Relaxed structures: CdHg3SeTe3

In CdHg3SeTe3, one Hg atom in 12 (next to 1 Se and 3 Te) was replaced by Cu, In or Bi. All runs used one cell of 32 atoms, in which the atoms and the lattice relaxed.

CdHg3SeTe3 (Amm2), relaxed in r2SCAN:
{"group": "Amm2", "cell": {"a": 4.574, "b": 9.156, "c": 12.936}, "sites": [["Cd", "2b", 0.5, 0, 0.0114], ["Hg", "2b", 0.5, 0, 0.4974], ["Hg", "4d", 0, 0.2419, 0.2461], ["Se", "2a", 0, 0, 0.124], ["Te", "2a", 0, 0, 0.6245], ["Te", "4e", 0.5, 0.2468, 0.8752]]}

CdHg3SeTe3 (Amm2), relaxed in PBEsol:
{"group": "Amm2", "cell": {"a": 4.532, "b": 9.072, "c": 12.811}, "sites": [["Cd", "2b", 0.5, 0, 0.0109], ["Hg", "2b", 0.5, 0, 0.4976], ["Hg", "4d", 0, 0.2417, 0.246], ["Se", "2a", 0, 0, 0.1242], ["Te", "2a", 0, 0, 0.6247], ["Te", "4e", 0.5, 0.2467, 0.8752]]}

Cu substituting for Hg (next to 1 Se and 3 Te) in CdHg3SeTe3 (Amm2), 1 in 12, relaxed in r2SCAN:
32
Lattice="0 -9.0751 -0.0061 9.0577 -4.5333 6.4208 -9.0577 4.5419 6.4269" pbc="T T T"
Se 0 -8.922 1.699
Te 0 -4.717 1.777
Cu 0 -6.937 3.114
Hg 0 -2.173 3.056
Hg 4.487 -6.878 3.233
Hg -4.487 2.197 3.239
Te -2.066 -6.755 4.656
Te 2.066 -6.755 4.656
Te 6.782 -11.358 4.828
Te -6.782 -2.282 4.834
Te -2.246 -2.289 4.806
Te 2.246 -2.289 4.806
Te 6.8 -6.782 4.866
Te -6.8 2.293 4.872
Hg 2.254 -8.989 6.301
Hg -2.254 0.086 6.307
Hg 6.869 -9.081 6.476
Cd -2.263 -4.584 6.512
Cd 2.263 -4.584 6.512
Hg -6.869 -0.006 6.482
Cd -6.833 -4.507 6.619
Cd 6.833 -4.507 6.619
Te 4.493 -9.079 8.002
Se 0 -4.556 8.001
Se -4.511 -4.52 8.008
Se 4.511 -4.52 8.008
Te -4.493 -0.003 8.008
Te 0 -0.008 8.009
Hg -4.547 -6.725 9.565
Hg 0 -6.75 9.602
Hg 4.547 -6.725 9.565
Hg 0 -2.367 9.579

Cu substituting for Hg (next to 1 Se and 3 Te) in CdHg3SeTe3 (Amm2), 1 in 12, relaxed in PBEsol:
32
Lattice="0 -8.9903 -0.0066 8.9651 -4.4905 6.3672 -8.9651 4.4998 6.3737" pbc="T T T"
Se 0 -8.839 1.694
Te 0 -4.677 1.77
Hg 0 -2.157 3.041
Cu 0 -6.878 3.085
Hg 4.441 -6.816 3.192
Hg -4.441 2.174 3.199
Te -2.039 -6.692 4.612
Te 2.039 -6.692 4.612
Te 6.716 -11.253 4.791
Te 6.726 -6.716 4.823
Te -6.716 -2.262 4.798
Te -2.226 -2.267 4.77
Te 2.226 -2.267 4.77
Te -6.726 2.274 4.83
Hg 2.23 -8.905 6.253
Hg -2.23 0.085 6.259
Hg 6.799 -8.994 6.42
Hg -6.799 -0.003 6.427
Cd -2.24 -4.545 6.451
Cd 2.24 -4.545 6.451
Cd -6.767 -4.47 6.561
Cd 6.767 -4.47 6.561
Te 4.448 -8.991 7.938
Se -4.465 -4.478 7.941
Se 0 -4.507 7.935
Se 4.465 -4.478 7.941
Te -4.448 0 7.945
Te 0 -0.004 7.947
Hg -4.494 -6.658 9.487
Hg 0 -6.675 9.514
Hg 4.494 -6.658 9.487
Hg 0 -2.341 9.505

In substituting for Hg (next to 1 Se and 3 Te) in CdHg3SeTe3 (Amm2), 1 in 12, relaxed in r2SCAN:
32
Lattice="0 -9.2029 -0.005 9.1713 -4.5979 6.478 -9.1713 4.605 6.483" pbc="T T T"
Se 0 -9.17 1.645
Te 0 -4.594 1.615
In 0 -6.973 3.17
Hg 0 -2.235 3.288
Te -2.301 -6.878 4.829
Te 2.301 -6.878 4.829
Te 6.889 -6.871 4.904
Te -2.334 -2.338 4.855
Te 2.334 -2.338 4.855
Te -6.889 2.331 4.909
Hg 2.262 -9.234 6.447
Hg 6.827 -9.236 6.433
Hg -6.827 -0.033 6.438
Hg -2.262 -0.031 6.452
Cd -6.851 -4.591 6.64
Cd -2.264 -4.592 6.617
Cd 2.264 -4.592 6.617
Cd 6.851 -4.591 6.64
Te 0 -9.189 8.111
Te 4.56 -9.178 8.093
Se -4.557 -4.597 8.065
Se 0 -4.578 8.079
Se 4.557 -4.597 8.065
Te -4.56 0.024 8.098
Hg -4.541 -6.792 9.649
Hg 0 -6.785 9.646
Hg 4.541 -6.792 9.649
Hg -4.504 -2.371 9.62
Hg 4.504 -2.371 9.62
Hg 0 -2.369 9.685
Te -2.275 -6.944 11.345
Te 2.275 -6.944 11.345

In substituting for Hg (next to 1 Se and 3 Te) in CdHg3SeTe3 (Amm2), 1 in 12, relaxed in PBEsol:
32
Lattice="0 -9.1083 -0.0065 9.0861 -4.5495 6.4176 -9.0861 4.5587 6.424" pbc="T T T"
Se 0 -9.095 1.612
Te 0 -4.53 1.593
In 0 -6.902 3.139
Hg 0 -2.196 3.24
Te -2.29 -6.797 4.796
Te 2.29 -6.797 4.796
Te 6.822 -6.799 4.848
Te -2.307 -2.316 4.81
Te 2.307 -2.316 4.81
Te -6.822 2.31 4.854
Hg 2.244 -9.134 6.381
Hg 6.77 -9.136 6.374
Hg -6.77 -0.028 6.38
Hg -2.244 -0.026 6.388
Cd -6.785 -4.546 6.57
Cd -2.244 -4.538 6.564
Cd 2.244 -4.538 6.564
Cd 6.785 -4.546 6.57
Te 0 -9.094 8.032
Te 4.52 -9.086 8.016
Se -4.518 -4.55 7.997
Se 4.518 -4.55 7.997
Se 0 -4.532 8.015
Te -4.52 0.023 8.023
Hg -4.479 -2.349 9.536
Hg 4.479 -2.349 9.536
Hg -4.507 -6.728 9.563
Hg 0 -6.724 9.562
Hg 4.507 -6.728 9.563
Hg 0 -2.342 9.595
Te -2.257 -6.872 11.237
Te 2.257 -6.872 11.237

Bi substituting for Hg (next to 1 Se and 3 Te) in CdHg3SeTe3 (Amm2), 1 in 12, relaxed in r2SCAN:
32
Lattice="0 -9.2554 -0.0989 9.1656 -4.5577 6.4817 -9.1656 4.6977 6.5806" pbc="T T T"
Se 0 -0.235 1.414
Te 0 -4.556 1.613
Bi 0 -7.093 3.156
Hg 0 -2.183 3.309
Te 6.865 -6.954 4.828
Te -2.407 -6.723 4.91
Te 2.407 -6.723 4.91
Te -2.33 -2.202 4.884
Te 2.33 -2.202 4.884
Te -6.865 2.301 4.927
Hg 6.818 -9.306 6.405
Hg 2.28 -9.152 6.422
Cd -6.819 -4.674 6.542
Cd 6.819 -4.674 6.542
Hg -6.818 -0.051 6.504
Hg -2.28 0.103 6.521
Cd -2.274 -4.423 6.686
Cd 2.274 -4.423 6.686
Te 0 -9.123 8.075
Te 4.573 -9.121 8.087
Se -4.591 -4.536 8.082
Se 0 -4.481 8.121
Se 4.591 -4.536 8.082
Te -4.573 0.134 8.186
Hg 0 -6.732 9.633
Hg -4.502 -2.309 9.618
Hg 4.502 -2.309 9.618
Hg -4.53 -6.74 9.679
Hg 4.53 -6.74 9.679
Hg 0 -2.257 9.729
Te -2.262 -6.893 11.374
Te 2.262 -6.893 11.374

Bi substituting for Hg (next to 1 Se and 3 Te) in CdHg3SeTe3 (Amm2), 1 in 12, relaxed in PBEsol:
32
Lattice="0 -9.1454 -0.0865 9.0913 -4.5116 6.4263 -9.0913 4.6338 6.5128" pbc="T T T"
Se 0 -0.23 1.403
Te 0 -4.48 1.575
Bi 0 -7.015 3.118
Hg 0 -2.168 3.279
Te 6.837 -11.451 4.756
Te 6.801 -6.856 4.776
Te -6.837 -2.306 4.842
Te -2.312 -2.2 4.836
Te 2.312 -2.2 4.836
Te -2.388 -6.663 4.884
Te 2.388 -6.663 4.884
Te -6.801 2.289 4.862
Hg 6.771 -9.175 6.351
Hg 2.258 -9.069 6.375
Hg -6.771 -0.03 6.437
Cd -6.76 -4.611 6.486
Cd 6.76 -4.611 6.486
Hg -2.258 0.076 6.461
Cd -2.253 -4.385 6.637
Cd 2.253 -4.385 6.637
Te 0 -9.032 8.015
Te 4.536 -9.027 8.014
Se -4.553 -4.491 8.017
Se 4.553 -4.491 8.017
Se 0 -4.451 8.063
Te -4.536 0.118 8.1
Hg -4.504 -2.291 9.547
Hg 4.504 -2.291 9.547
Hg -4.503 -6.677 9.589
Hg 0 -6.677 9.576
Hg 4.503 -6.677 9.589
Hg 0 -2.251 9.647
